Crystal record: In6As2Sb3P (Cm)

This crystal was built from In3AsSb2 (Cmc21; itself made from InSb by substitution) by replacing 25% of the Sb by P in an ordered pattern.

Method
We optimised the atoms and lattice with plane-wave PBE, keeping the symmetry. For comparison we relaxed it with the machine-learned potential PET-OMat-S.

Computing times, on virtual CPUs of a shared Intel Xeon (Granite Rapids) server
Method | k-points | One run
PBE | 8×8×2 | 2.8 min on 2 CPUs
PET-OMat-S | n/a | under 1 s on 1 CPU
One run is the wall time to compute the 12-atom cell from scratch, at fixed geometry with those k-points, plus any analysis of its bands, orbitals and charges, which differs between methods.

The density of states is a broadened average over interpolated bands, and can be 20% or more from the value at the Fermi level itself. The formation energy's elemental references include orthorhombic P.

Structure
The crystal is monoclinic (Cm). Its primitive cell in POSCAR format:
In6As2Sb3P
1.0
2.9312 -3.052 -0.0202
2.9312 3.052 0.0202
0 0.1221 17.9531
As In P Sb
2 6 1 3
Direct
0.0541 0.9459 0.5868
0.8865 0.1135 0.0717
0.9806 0.0194 0.7519
0.043 0.957 0.226
0.5467 0.4533 0.6055
0.417 0.583 0.0758
0.4658 0.5342 0.4116
0.58 0.42 0.8943
0.4398 0.5602 0.7529
0.5426 0.4574 0.2488
0.972 0.028 0.4401
0.0718 0.9282 0.9345

Stability
At 0 K, PET-OMat-S finds a vibration that is very soft or unstable.

Properties
Method | Formation energy (eV/atom) | Volume per atom (Å³) | Density of states within 0.4 eV of E_F (states/eV per atom)
PBE | 0.007 | 26.77 | 0.39
PET-OMat-S | 0.007 | 26.91 | n/a

It has no band gap in PBE, and the states at the Fermi level are mainly In p, Sb p and In s.